Relaxed structures from a DFT study of Si on Zr's site in ZrO2 (P21/c)

They can include metastable forms and reference structures, such as a clean host or a free molecule. Learned potentials proposed many of the starting structures, and made any amorphous part.

A periodic cell (O96SiZr47, charge +4), relaxed in r2SCAN:
144
Lattice="-4.2916 10.4506 -5.2504 -4.2916 -10.4506 -5.2504 -6.8758 0 10.5295" pbc="T T T"
Si -7.953 0.508 -9.357
O -8.966 1.256 -8.152
O -7.179 -0.488 -8.11
O -8.354 -1.299 -7.69
O -6.913 -4.401 -7.03
Zr -10.343 -0.211 -6.736
Zr -8.176 2.554 -6.364
Zr -8.052 -2.92 -6.253
O -6.358 3.41 -6.091
O -6.315 -1.83 -6.049
O -7.129 0.752 -5.776
O -4.545 -9.097 -5.392
O -4.525 -3.956 -5.362
O -9.663 1.303 -5.379
O -4.475 6.563 -5.367
O -4.518 1.283 -5.326
O -9.242 -1.326 -5.151
O -9.167 3.926 -5.131
O -4.1 9.517 -4.987
O -7.2 1.585 -4.548
O -7.341 -3.528 -4.383
O -7.317 6.951 -4.43
Zr -5.669 -7.569 -4.174
Zr -5.605 8.05 -4.189
Zr -10.817 -2.434 -4.132
Zr -5.606 -2.428 -4.111
Zr -5.492 2.906 -4.12
Zr -8.587 -5.039 -3.696
Zr -3.385 -5.01 -3.734
Zr -8.574 0.102 -3.728
Zr -3.365 0.229 -3.7
Zr -8.54 5.45 -3.697
Zr -3.356 5.488 -3.691
O -6.856 -6.115 -3.409
O -12.014 -0.958 -3.351
O -6.819 -0.915 -3.432
O -6.834 4.266 -3.433
O -10.131 -3.888 -2.696
O -4.949 -3.894 -2.718
O -10.113 1.304 -2.735
O -4.945 1.388 -2.723
O -4.953 6.666 -2.692
O -4.545 -6.571 -2.529
O -9.627 -1.346 -2.517
O -4.477 -1.338 -2.498
O -9.634 3.864 -2.492
O -4.457 3.938 -2.501
O -7.743 0.931 -1.91
O -2.627 -4.376 -1.802
O -7.798 -4.35 -1.796
O -12.926 0.907 -1.819
O -2.63 0.886 -1.809
O -7.772 6.107 -1.819
Zr -6.101 -5.418 -1.504
Zr -11.224 -0.213 -1.502
Zr -6.05 -0.21 -1.519
Zr -6.076 4.995 -1.494
Zr -8.94 -2.821 -1.091
Zr -3.813 -2.84 -1.086
Zr -8.972 2.372 -1.092
Zr -3.832 2.398 -1.078
Zr -8.985 7.608 -1.084
O -7.244 -6.948 -0.764
O -2.034 -1.772 -0.825
O -7.233 -1.715 -0.788
O -7.266 3.494 -0.775
O -2.093 3.494 -0.805
O -7.27 8.753 -0.78
O -12.458 -1.612 -0.618
O -10.555 -3.952 -0.081
O -5.377 -3.975 -0.087
O -10.572 1.249 -0.07
O -5.381 1.247 -0.091
O -5.401 6.444 -0.067
O -10.553 6.471 -0.093
O -10.061 -6.495 0.119
O -10.04 -1.296 0.117
O -4.878 -1.289 0.144
O -4.925 3.919 0.129
O -10.106 3.913 0.156
O -8.201 -8.769 0.808
O -8.202 -3.522 0.814
O -8.216 1.666 0.803
O -3.026 1.689 0.805
O -8.224 6.916 0.809
O -13.388 -3.364 0.933
O -13.487 1.471 0.906
Zr -6.499 -7.657 1.13
Zr -11.545 -2.539 1.057
Zr -6.485 -2.4 1.129
Zr -6.5 2.798 1.12
Zr -11.685 2.771 1.153
Zr -9.437 0.198 1.544
Zr -4.224 0.199 1.543
Zr -9.42 5.411 1.533
Zr -9.356 -5.048 1.55
O -7.688 -6.169 1.884
O -7.74 -0.938 1.863
O -2.389 -0.892 1.892
O -12.871 4.277 1.864
O -7.696 4.317 1.853
O -10.933 -3.932 2.539
O -5.829 -3.897 2.537
O -5.789 1.31 2.526
O -10.984 6.53 2.53
O -11.116 1.275 2.582
O -10.492 -6.598 2.747
O -10.817 -1.344 2.687
O -5.349 -1.344 2.759
O -10.519 3.832 2.753
O -5.356 3.86 2.753
O -10.51 9.084 2.813
O -8.695 0.861 3.435
O -3.411 0.912 3.433
O -8.638 -4.365 3.474
O -8.635 6.146 3.482
Zr -6.933 -0.237 3.747
Zr -12.063 5.021 3.733
Zr -6.917 4.979 3.733
Zr -12.041 -5.454 3.752
Zr -6.92 -5.479 3.776
Zr -12.104 -0.204 3.934
Zr -9.836 -8.047 4.116
Zr -9.838 -2.856 4.168
Zr -9.821 2.386 4.166
Zr -4.678 2.383 4.168
Zr -9.79 7.633 4.175
O -8.113 3.48 4.449
O -8.143 -7.006 4.534
O -8.155 -1.724 4.469
O -6.259 1.262 5.14
O -10.924 -6.486 5.387
O -5.804 -1.292 5.392
O -10.924 -1.235 5.382
O -10.922 4.011 5.393
O -9.084 -3.506 6.074
O -9.086 1.754 6.092
Zr -7.357 -2.412 6.381
Zr -7.348 2.828 6.358
Zr -5.119 0.198 6.793
O -8.536 -0.885 7.092
O -8.513 4.387 7.062
O -6.69 1.327 7.767
Zr -7.8 -0.198 8.981

A periodic cell (O96SiZr47, charge -2), relaxed in r2SCAN:
144
Lattice="-4.2916 10.4506 -5.2504 -4.2916 -10.4506 -5.2504 -6.8758 0 10.5295" pbc="T T T"
O -8.921 -1.488 -7.676
O -6.866 0.933 -7.175
O -6.917 -4.351 -7.067
Zr -10.312 -0.216 -6.795
Zr -8.131 -2.846 -6.361
Zr -8.15 2.372 -6.356
O -6.38 -1.721 -6.091
O -6.385 3.493 -6.059
O -4.662 -9.036 -5.55
O -4.534 -3.956 -5.366
O -4.511 1.256 -5.358
O -4.527 6.428 -5.357
O -9.691 1.244 -5.274
O -9.196 -1.277 -5.095
O -7.33 1.681 -4.473
O -7.351 -3.49 -4.42
O -7.346 6.95 -4.427
Zr -5.631 2.816 -4.155
Zr -5.567 -7.701 -4.131
Zr -10.77 -2.389 -4.139
Zr -5.628 -2.397 -4.147
Zr -5.591 8.102 -4.149
Zr -8.511 -5.027 -3.717
Zr -3.388 -5.01 -3.726
Zr -8.553 0.208 -3.704
Zr -3.375 0.214 -3.706
Zr -8.532 5.448 -3.723
Zr -3.388 5.435 -3.734
O -6.787 -6.117 -3.43
O -11.941 -0.866 -3.42
O -6.814 -0.886 -3.432
O -6.828 4.313 -3.427
O -4.966 6.498 -2.756
O -10.103 -3.89 -2.727
O -4.964 -3.878 -2.741
O -10.121 1.344 -2.693
O -4.978 1.331 -2.744
O -5.165 -8.967 -2.548
O -4.418 -6.532 -2.51
O -9.635 -1.35 -2.477
O -4.494 -1.348 -2.511
O -9.635 3.873 -2.494
O -4.48 3.859 -2.515
O -7.781 -4.369 -1.79
O -2.617 -4.332 -1.815
O -12.938 0.862 -1.789
O -7.783 0.873 -1.796
O -2.653 0.872 -1.817
O -7.782 6.087 -1.798
Zr -6.041 -5.467 -1.532
Zr -11.217 -0.222 -1.491
Zr -6.052 -0.225 -1.517
Zr -6.042 4.998 -1.526
Zr -8.971 -2.842 -1.087
Zr -3.811 -2.829 -1.084
Zr -8.969 2.389 -1.08
Zr -3.804 2.389 -1.092
Zr -8.955 7.619 -1.085
O -7.235 -6.973 -0.798
O -12.38 -1.763 -0.801
O -7.247 -1.751 -0.811
O -2.208 -1.654 -0.781
O -7.237 3.476 -0.807
O -2.128 3.53 -0.803
O -7.259 8.713 -0.778
O -10.554 -3.954 -0.09
O -5.4 -3.971 -0.105
O -10.538 1.265 -0.081
O -5.398 1.266 -0.114
O -10.541 6.489 -0.094
O -5.394 6.484 -0.108
O -10.059 -6.489 0.135
O -4.907 -6.509 0.122
O -10.055 -1.275 0.144
O -4.94 -1.271 0.126
O -10.047 3.958 0.138
O -4.915 3.957 0.121
O -8.217 -8.698 0.84
O -8.223 -3.493 0.837
O -8.216 1.738 0.84
O -3.078 1.744 0.832
O -8.216 6.964 0.846
O -13.393 -3.438 0.877
O -13.329 1.714 0.856
Zr -6.482 -7.629 1.123
Zr -11.645 -2.39 1.123
Zr -6.486 -2.406 1.113
Zr -11.616 2.844 1.129
Zr -6.478 2.828 1.11
Zr -9.407 -5.014 1.55
Zr -4.246 0.215 1.532
Zr -9.401 0.215 1.55
Zr -9.397 5.451 1.56
Si -14.069 0.348 1.67
O -7.67 -6.097 1.831
O -7.668 -0.877 1.817
O -2.548 -0.869 1.817
O -12.674 -0.718 1.796
O -12.805 4.362 1.828
O -7.661 4.353 1.819
O -10.973 -3.88 2.534
O -5.82 -3.892 2.522
O -5.842 1.341 2.51
O -10.977 6.581 2.536
O -10.942 1.364 2.553
O -5.35 -1.363 2.744
O -5.334 3.872 2.749
O -10.455 9.115 2.702
O -10.495 -6.583 2.768
O -10.463 -1.351 2.792
O -10.48 3.891 2.772
O -8.646 -4.362 3.467
O -3.552 0.829 3.475
O -8.64 0.858 3.47
O -8.651 6.068 3.479
Zr -6.904 -0.224 3.736
Zr -6.917 5.01 3.74
Zr -12.08 -5.463 3.767
Zr -6.916 -5.457 3.751
Zr -12.027 -0.221 3.782
Zr -12.074 4.992 3.763
Zr -9.862 -8.091 4.182
Zr -9.825 -2.844 4.18
Zr -9.818 2.394 4.179
Zr -4.667 2.382 4.155
Zr -9.869 7.648 4.176
O -8.08 3.467 4.445
O -8.098 -6.966 4.469
O -8.093 -1.745 4.452
O -6.244 1.266 5.134
O -11.033 9.029 5.207
O -10.906 -6.485 5.395
O -10.917 -1.279 5.405
O -5.767 -1.27 5.359
O -10.913 3.918 5.398
O -9.071 -3.484 6.09
O -9.062 1.729 6.093
Zr -7.336 -2.389 6.372
Zr -7.331 2.823 6.373
Zr -5.098 0.21 6.775
O -8.531 -0.889 7.1
O -8.518 4.35 7.074
O -6.652 1.328 7.729
Zr -7.751 -0.22 9.03

A periodic cell (O96SiZr47, charge +1, atomic moments summing to 0.9 μB), relaxed in r2SCAN:
144
Lattice="-4.2916 10.4506 -5.2504 -4.2916 -10.4506 -5.2504 -6.8758 0 10.5295" pbc="T T T"
Si -7.664 0.031 -8.67
O -9.059 1.164 -8.214
O -8.628 -1.273 -7.735
O -6.919 -4.326 -7.066
O -7.003 0.746 -7.112
Zr -10.342 -0.224 -6.77
Zr -8.077 2.369 -6.391
Zr -8.09 -2.83 -6.319
O -6.367 3.456 -6.074
O -6.351 -1.749 -6.049
O -4.701 -8.909 -5.623
O -4.536 -3.948 -5.357
O -9.671 1.294 -5.436
O -4.545 1.277 -5.365
O -4.51 6.57 -5.362
O -9.206 -1.264 -5.124
O -4.071 9.585 -4.871
O -7.343 1.72 -4.461
O -7.345 -3.487 -4.414
O -7.328 6.987 -4.416
Zr -5.597 -7.659 -4.173
Zr -10.771 -2.399 -4.128
Zr -5.61 -2.4 -4.122
Zr -5.634 2.841 -4.135
Zr -5.576 8.135 -4.125
Zr -8.524 -5.019 -3.705
Zr -3.398 -5.011 -3.721
Zr -8.526 0.217 -3.727
Zr -3.385 0.223 -3.711
Zr -8.536 5.467 -3.718
Zr -3.401 5.467 -3.708
O -6.813 -6.115 -3.41
O -11.971 -0.9 -3.4
O -6.803 -0.875 -3.426
O -6.817 4.358 -3.432
O -10.106 1.339 -2.752
O -10.116 -3.886 -2.711
O -4.944 -3.896 -2.721
O -4.973 1.357 -2.734
O -4.962 6.628 -2.713
O -4.511 -6.639 -2.502
O -9.629 -1.346 -2.493
O -4.471 -1.346 -2.486
O -9.653 3.884 -2.478
O -4.492 3.911 -2.5
O -2.622 -4.357 -1.794
O -7.783 -4.344 -1.788
O -12.929 0.894 -1.799
O -7.787 0.881 -1.805
O -2.656 0.887 -1.815
O -7.791 6.113 -1.796
Zr -6.056 -5.451 -1.511
Zr -11.205 -0.214 -1.512
Zr -6.052 -0.217 -1.507
Zr -6.065 5.023 -1.504
Zr -8.971 -2.829 -1.078
Zr -3.781 -2.822 -1.065
Zr -8.972 2.391 -1.094
Zr -3.83 2.413 -1.088
Zr -8.984 7.616 -1.08
O -7.265 -6.928 -0.767
O -12.392 -1.719 -0.771
O -7.244 -1.729 -0.787
O -2.005 -1.729 -0.786
O -7.262 3.502 -0.797
O -2.153 3.571 -0.78
O -7.246 8.733 -0.787
O -10.571 -3.933 -0.081
O -5.373 -3.941 -0.1
O -10.578 1.276 -0.09
O -5.403 1.276 -0.101
O -10.549 6.477 -0.093
O -5.386 6.496 -0.092
O -10.073 -6.48 0.131
O -4.906 -6.488 0.127
O -10.072 -1.258 0.145
O -4.901 -1.262 0.137
O -4.935 3.958 0.134
O -10.104 3.936 0.163
O -8.197 -8.743 0.808
O -8.213 -3.5 0.84
O -8.234 1.738 0.83
O -3.057 1.722 0.807
O -8.217 6.963 0.832
O -13.386 -3.446 0.858
O -13.657 1.356 0.924
Zr -6.482 -7.606 1.108
Zr -11.669 -2.371 1.127
Zr -6.484 -2.396 1.124
Zr -6.496 2.836 1.12
Zr -11.626 2.833 1.16
Zr -9.405 0.221 1.541
Zr -4.25 0.23 1.538
Zr -9.405 5.451 1.535
Zr -9.416 -4.997 1.55
O -7.692 -0.883 1.84
O -12.998 -0.82 1.832
O -7.683 4.354 1.837
O -7.713 -6.147 1.882
O -2.527 -0.903 1.87
O -12.88 4.257 1.885
O -10.978 -3.867 2.535
O -5.843 -3.89 2.535
O -11.015 1.341 2.535
O -5.819 1.339 2.522
O -10.984 6.555 2.531
O -10.527 -6.577 2.756
O -10.587 -1.33 2.753
O -5.355 -1.34 2.772
O -10.507 3.878 2.758
O -5.352 3.88 2.76
O -10.509 9.11 2.843
O -3.441 0.926 3.421
O -8.67 -4.37 3.483
O -8.676 0.871 3.463
O -8.651 6.121 3.461
Zr -6.905 5.014 3.747
Zr -6.952 -5.47 3.77
Zr -12.084 -5.438 3.765
Zr -12.072 -0.208 3.788
Zr -6.933 -0.223 3.753
Zr -12.068 5.021 3.771
Zr -9.885 -8.076 4.112
Zr -9.848 -2.832 4.182
Zr -9.838 2.399 4.18
Zr -4.678 2.394 4.161
Zr -9.796 7.616 4.164
O -8.124 -1.739 4.471
O -8.115 3.499 4.45
O -8.162 -7.009 4.572
O -6.25 1.273 5.127
O -10.912 -6.467 5.401
O -10.913 -1.268 5.409
O -5.797 -1.279 5.411
O -10.945 3.993 5.395
O -9.077 -3.513 6.098
O -9.092 1.751 6.086
Zr -7.371 -2.384 6.407
Zr -7.361 2.844 6.359
Zr -5.099 0.212 6.78
O -8.533 -0.864 7.106
O -8.55 4.366 7.084
O -6.66 1.329 7.709
Zr -7.771 -0.143 9.053

A periodic cell (O96SiZr47, charge +3, atomic moments summing to 0.9 μB), relaxed in r2SCAN:
144
Lattice="-4.2916 10.4506 -5.2504 -4.2916 -10.4506 -5.2504 -6.8758 0 10.5295" pbc="T T T"
Si -7.86 0.464 -9.316
O -8.86 1.206 -8.13
O -8.9 -1.486 -7.643
O -6.927 -4.384 -7.045
Zr -10.34 -0.275 -6.755
Zr -8.174 2.53 -6.363
Zr -8.13 -2.878 -6.336
O -6.358 -1.794 -6.131
O -6.359 3.413 -6.093
O -7.119 0.744 -5.782
O -4.5 -9.119 -5.374
O -4.534 -3.952 -5.369
O -9.664 1.297 -5.387
O -4.484 6.57 -5.361
O -4.506 1.285 -5.335
O -9.258 -1.322 -5.085
O -9.167 3.928 -5.141
O -4.054 9.497 -4.923
O -7.193 1.571 -4.554
O -7.361 -3.498 -4.413
O -7.329 6.945 -4.412
Zr -5.65 -7.591 -4.18
Zr -10.823 -2.425 -4.115
Zr -5.634 -2.427 -4.14
Zr -5.49 2.89 -4.123
Zr -5.608 8.075 -4.077
Zr -8.568 -5.015 -3.72
Zr -3.391 -5.001 -3.736
Zr -8.585 0.108 -3.726
Zr -3.364 0.216 -3.704
Zr -8.534 5.448 -3.701
Zr -3.361 5.476 -3.708
O -6.841 -6.11 -3.429
O -6.823 -0.914 -3.432
O -6.848 4.227 -3.429
O -12.018 -0.945 -3.343
O -10.128 -3.885 -2.701
O -4.955 -3.886 -2.731
O -10.117 1.308 -2.739
O -4.943 1.36 -2.73
O -4.973 6.493 -2.741
O -4.545 -6.592 -2.535
O -9.64 -1.338 -2.487
O -4.476 -1.342 -2.498
O -9.642 3.861 -2.495
O -4.446 3.887 -2.511
O -7.745 0.934 -1.901
O -2.638 -4.371 -1.798
O -7.794 -4.338 -1.803
O -12.93 0.917 -1.813
O -2.621 0.884 -1.811
O -7.775 6.099 -1.816
Zr -6.095 -5.416 -1.516
Zr -11.227 -0.203 -1.492
Zr -6.05 -0.216 -1.524
Zr -6.062 4.985 -1.509
Zr -8.95 -2.817 -1.085
Zr -3.797 -2.825 -1.068
Zr -8.968 2.377 -1.096
Zr -3.824 2.387 -1.083
Zr -8.99 7.604 -1.084
O -7.249 -6.932 -0.768
O -2.019 -1.754 -0.781
O -7.249 -1.709 -0.788
O -7.269 3.494 -0.772
O -2.08 3.487 -0.804
O -7.299 8.753 -0.756
O -12.454 -1.614 -0.627
O -5.38 -3.969 -0.095
O -10.573 -3.928 -0.073
O -10.567 1.265 -0.075
O -5.386 1.263 -0.1
O -10.562 6.479 -0.09
O -5.418 6.461 -0.092
O -10.065 -6.477 0.121
O -10.051 -1.277 0.133
O -4.905 -1.281 0.132
O -4.918 3.933 0.12
O -10.095 3.933 0.154
O -8.202 -8.762 0.807
O -8.209 -3.511 0.82
O -8.222 1.692 0.816
O -3.015 1.695 0.793
O -8.234 6.923 0.817
O -13.388 -3.366 0.937
O -13.466 1.558 0.889
Zr -6.496 -7.651 1.117
Zr -11.562 -2.498 1.08
Zr -6.486 -2.394 1.126
Zr -6.501 2.818 1.119
Zr -11.65 2.812 1.15
Zr -9.423 0.208 1.547
Zr -4.253 0.22 1.543
Zr -9.419 5.428 1.544
Zr -9.368 -5.034 1.553
O -2.549 -0.896 1.85
O -7.689 -6.154 1.874
O -7.726 -0.917 1.857
O -12.859 4.303 1.86
O -7.695 4.334 1.857
O -13.489 -0.286 2.178
O -10.944 -3.912 2.541
O -5.831 -3.899 2.533
O -5.829 1.328 2.533
O -10.988 6.545 2.537
O -11.071 1.315 2.571
O -10.493 -6.58 2.747
O -10.737 -1.339 2.708
O -5.35 3.872 2.748
O -5.365 -1.344 2.767
O -10.51 3.86 2.761
O -10.512 9.099 2.837
O -3.42 0.948 3.398
O -8.647 -4.366 3.481
O -8.693 0.856 3.454
O -8.638 6.152 3.49
Zr -12.066 -5.439 3.749
Zr -12.069 5.034 3.746
Zr -6.911 4.993 3.735
Zr -6.921 -5.467 3.767
Zr -6.933 -0.23 3.755
Zr -12.082 -0.187 3.89
Zr -9.839 -8.027 4.107
Zr -9.843 -2.842 4.171
Zr -9.813 2.395 4.167
Zr -4.67 2.382 4.155
Zr -9.802 7.637 4.195
O -8.106 3.487 4.447
O -8.133 -6.994 4.525
O -8.147 -1.73 4.469
O -6.254 1.268 5.147
O -10.921 -6.483 5.385
O -10.937 -1.251 5.387
O -5.807 -1.286 5.407
O -10.923 4.005 5.386
O -9.093 -3.494 6.084
O -9.082 1.755 6.093
Zr -7.36 -2.407 6.389
Zr -7.345 2.832 6.359
Zr -5.122 0.207 6.799
O -8.53 -0.883 7.106
O -8.511 4.378 7.068
O -6.69 1.341 7.772
Zr -7.796 -0.204 9.018

A periodic cell (O48SiZr23), relaxed in r2SCAN:
72
Lattice="6.0144 -5.2253 -5.2696 6.0144 5.2253 -5.2696 3.4302 0 10.5104" pbc="T T T"
O 8.571 0.898 -7.134
Zr 10.252 -0.321 -6.785
Zr 7.384 2.344 -6.41
O 9 -1.763 -5.998
O 10.918 1.245 -5.494
O 6.212 -1.213 -5.156
O 11.329 -1.333 -5.095
O 6.262 4.41 -4.832
O 8.104 1.686 -4.482
O 7.904 -3.707 -4.448
Zr 9.767 2.851 -4.172
Zr 9.747 -2.47 -4.137
Zr 4.739 2.901 -4.112
Zr 12.038 0.186 -3.771
Zr 6.892 0.207 -3.748
O 8.576 -0.97 -3.422
O 5.579 -4.089 -3.009
O 5.336 1.278 -2.766
O 10.454 1.315 -2.816
O 5.785 -1.442 -2.525
O 10.94 -1.382 -2.515
O 5.764 3.778 -2.401
O 7.65 -4.439 -1.97
O 2.533 0.872 -1.851
O 12.779 0.889 -1.89
O 7.663 0.847 -1.834
Zr 4.233 -0.262 -1.545
Zr 9.384 -0.252 -1.543
Zr 14.549 -0.146 -1.508
Zr 6.49 -2.904 -1.179
Zr 6.47 2.335 -1.083
O 8.195 -1.786 -0.836
O 3.025 -1.731 -0.782
O 8.175 3.481 -0.78
O 4.876 1.227 -0.116
O 10.048 1.243 -0.149
O 5.375 -1.318 0.111
O 10.522 -1.298 0.104
O 7.267 -3.603 0.708
O 7.237 1.674 0.81
O 12.402 1.659 0.754
Zr 8.947 -2.435 1.073
Zr 8.932 2.829 1.133
Zr 6.026 0.185 1.508
Zr 11.186 0.187 1.493
Si 1.089 0.232 1.662
O 7.725 -0.962 1.833
O 2.462 -0.873 1.818
O 12.861 -0.973 1.874
O 7.734 4.302 1.854
O 9.667 -3.936 2.398
O 4.451 1.298 2.497
O 9.638 1.301 2.48
O 4.859 -1.359 2.741
O 10.067 -1.372 2.73
O 10.073 3.86 2.825
O 6.819 0.909 3.392
Zr 8.508 -0.232 3.727
Zr 3.369 -0.25 3.754
Zr 5.596 -2.852 4.148
Zr 10.73 -2.888 4.099
Zr 5.667 2.391 4.161
O 7.23 -1.64 4.48
O 7.418 3.533 4.508
O 8.988 -3.678 4.82
O 4.083 1.251 5.086
O 9.214 1.36 5.109
O 4.488 -1.303 5.412
O 6.429 1.715 6.044
Zr 8.136 -2.474 6.305
Zr 5.246 0.203 6.749
O 6.894 -0.97 7.1

A periodic cell (O96SiZr47), relaxed in r2SCAN:
144
Lattice="-4.2916 10.4506 -5.2504 -4.2916 -10.4506 -5.2504 -6.8758 0 10.5295" pbc="T T T"
Si -7.464 0.261 -8.84
O -8.985 1.172 -8.244
O -8.8 -1.417 -7.646
O -6.929 0.808 -7.193
O -6.902 -4.314 -7.082
Zr -10.32 -0.257 -6.775
Zr -8.07 2.363 -6.413
Zr -8.101 -2.852 -6.316
O -6.363 3.463 -6.081
O -6.379 -1.726 -6.021
O -4.727 -8.886 -5.658
O -9.652 1.288 -5.456
O -4.534 -3.937 -5.355
O -4.536 1.273 -5.375
O -4.499 6.589 -5.368
O -9.21 -1.268 -5.079
O -4.004 9.664 -4.819
O -7.321 1.694 -4.492
O -7.337 -3.5 -4.395
O -7.305 6.991 -4.404
Zr -5.578 -7.665 -4.184
Zr -10.772 -2.405 -4.117
Zr -5.611 -2.4 -4.117
Zr -5.625 2.83 -4.145
Zr -5.542 8.151 -4.084
Zr -8.514 -5.027 -3.699
Zr -3.395 -5.003 -3.719
Zr -8.522 0.217 -3.725
Zr -3.381 0.222 -3.718
Zr -8.522 5.471 -3.721
Zr -3.39 5.459 -3.718
O -6.807 -6.126 -3.403
O -11.968 -0.911 -3.392
O -6.803 -0.882 -3.409
O -6.82 4.335 -3.434
O -10.1 1.339 -2.761
O -10.107 -3.891 -2.709
O -4.937 -3.891 -2.714
O -4.974 1.344 -2.743
O -4.961 6.546 -2.734
O -4.497 -6.631 -2.504
O -9.628 -1.348 -2.474
O -4.46 -1.346 -2.48
O -9.642 3.883 -2.489
O -4.484 3.884 -2.508
O -7.777 -4.35 -1.777
O -2.612 -4.342 -1.788
O -12.916 0.895 -1.822
O -7.781 0.883 -1.805
O -2.657 0.89 -1.827
O -7.781 6.104 -1.794
Zr -6.043 -5.448 -1.512
Zr -11.203 -0.214 -1.507
Zr -6.047 -0.218 -1.505
Zr -6.052 5.009 -1.512
Zr -8.968 -2.833 -1.069
Zr -3.755 -2.807 -1.05
Zr -8.977 2.393 -1.09
Zr -3.82 2.411 -1.09
Zr -8.975 7.611 -1.077
O -7.251 -6.933 -0.774
O -12.389 -1.72 -0.771
O -7.239 -1.731 -0.782
O -1.976 -1.704 -0.754
O -7.257 3.494 -0.798
O -2.168 3.594 -0.771
O -7.254 8.735 -0.77
O -10.561 -3.944 -0.081
O -5.352 -3.938 -0.1
O -10.563 1.27 -0.098
O -5.395 1.278 -0.105
O -10.549 6.478 -0.095
O -5.387 6.488 -0.091
O -10.066 -6.488 0.134
O -4.892 -6.489 0.119
O -4.898 -1.261 0.138
O -4.93 3.956 0.134
O -10.075 -1.267 0.157
O -10.106 3.924 0.154
O -8.181 -8.748 0.796
O -13.366 -3.476 0.835
O -8.209 -3.498 0.846
O -8.222 1.732 0.828
O -3.043 1.716 0.8
O -8.219 6.947 0.834
O -13.539 1.543 0.858
Zr -6.471 -7.605 1.099
Zr -11.685 -2.356 1.141
Zr -6.476 -2.397 1.125
Zr -11.705 2.791 1.143
Zr -6.492 2.832 1.116
Zr -9.403 0.222 1.539
Zr -4.243 0.232 1.539
Zr -9.416 5.422 1.526
Zr -9.413 -5.003 1.553
O -7.684 -0.885 1.841
O -12.965 -0.831 1.846
O -7.679 4.347 1.835
O -7.694 -6.137 1.863
O -2.548 -0.905 1.864
O -12.86 4.306 1.875
O -10.975 -3.865 2.535
O -5.829 -3.888 2.532
O -10.995 1.331 2.527
O -5.817 1.338 2.52
O -10.971 6.556 2.528
O -10.517 -6.571 2.758
O -10.56 -1.335 2.766
O -5.351 -1.34 2.776
O -10.515 3.868 2.76
O -5.345 3.876 2.759
O -10.505 9.11 2.856
O -3.432 0.932 3.406
O -8.661 -4.364 3.479
O -8.661 0.873 3.459
O -8.643 6.106 3.451
Zr -6.898 5.006 3.749
Zr -6.938 -5.47 3.766
Zr -12.076 -5.438 3.765
Zr -12.066 -0.233 3.779
Zr -6.925 -0.223 3.753
Zr -12.06 5.025 3.766
Zr -9.869 -8.085 4.142
Zr -9.841 -2.836 4.183
Zr -9.836 2.396 4.167
Zr -4.662 2.388 4.154
Zr -9.78 7.601 4.154
O -8.15 -6.982 4.534
O -8.115 -1.737 4.475
O -8.108 3.496 4.451
O -6.236 1.268 5.123
O -10.925 -6.442 5.398
O -10.913 -1.273 5.413
O -5.79 -1.285 5.415
O -10.939 3.99 5.391
O -9.074 -3.5 6.102
O -9.083 1.744 6.08
Zr -7.363 -2.38 6.412
Zr -7.35 2.835 6.363
Zr -5.088 0.213 6.778
O -8.526 -0.864 7.115
O -8.545 4.344 7.094
O -6.645 1.323 7.7
Zr -7.761 -0.123 9.059

A periodic cell (O48SiZr23), relaxed in r2SCAN:
72
Lattice="6.0144 -5.2253 -5.2696 6.0144 5.2253 -5.2696 3.4302 0 10.5104" pbc="T T T"
O 8.571 0.913 -7.103
Zr 10.231 -0.314 -6.784
Zr 7.287 -2.888 -6.379
Zr 7.291 2.421 -6.355
O 9.017 -1.756 -5.989
O 10.904 1.278 -5.454
O 6.194 3.914 -5.219
O 6.233 -1.285 -5.129
O 11.366 -1.292 -5.099
O 7.983 -3.581 -4.371
O 8.074 1.717 -4.429
Zr 9.726 2.856 -4.162
Zr 9.824 -2.407 -4.124
Zr 6.892 0.188 -3.731
Zr 12.049 0.211 -3.738
O 8.595 -0.948 -3.396
Si 7.331 -4.676 -3.322
O 5.74 -4.106 -2.959
O 5.338 1.256 -2.753
O 10.452 1.335 -2.792
O 5.783 -1.452 -2.498
O 10.94 -1.36 -2.506
O 5.72 3.751 -2.419
O 12.785 0.868 -1.852
O 7.821 -4.233 -1.78
O 2.527 0.869 -1.807
O 7.666 0.862 -1.821
Zr 4.231 -0.244 -1.536
Zr 9.387 -0.228 -1.515
Zr 14.566 -0.231 -1.519
Zr 6.466 2.355 -1.101
Zr 6.468 -2.799 -1.043
O 3.018 -1.72 -0.753
O 8.197 3.503 -0.796
O 8.167 -1.695 -0.749
O 4.887 1.255 -0.105
O 10.062 1.265 -0.124
O 5.36 -1.287 0.137
O 10.516 -1.282 0.133
O 7.241 -3.525 0.809
O 7.239 1.701 0.82
O 12.417 1.67 0.776
Zr 8.968 -2.406 1.126
Zr 8.954 2.826 1.113
Zr 6.047 0.217 1.531
Zr 11.203 0.21 1.541
O 7.748 4.312 1.834
O 7.733 -0.933 1.861
O 12.882 -0.935 1.857
O 2.376 -0.754 1.871
O 9.667 -3.917 2.451
O 4.462 1.315 2.517
O 9.615 1.322 2.515
O 4.847 -1.36 2.727
O 10.11 3.864 2.708
O 10.082 -1.368 2.765
O 6.794 0.875 3.435
Zr 3.451 -0.249 3.823
Zr 8.513 -0.236 3.753
Zr 5.618 -2.868 4.149
Zr 5.637 2.396 4.184
O 7.285 -1.702 4.487
O 7.276 3.547 4.487
O 9.06 -3.825 4.925
O 9.194 1.243 5.139
O 4.065 1.254 5.154
O 4.539 -1.292 5.385
O 6.42 1.704 6.061
Zr 8.149 -2.493 6.314
Zr 8.162 2.873 6.363
Zr 5.245 0.201 6.782
O 6.92 -0.958 7.099
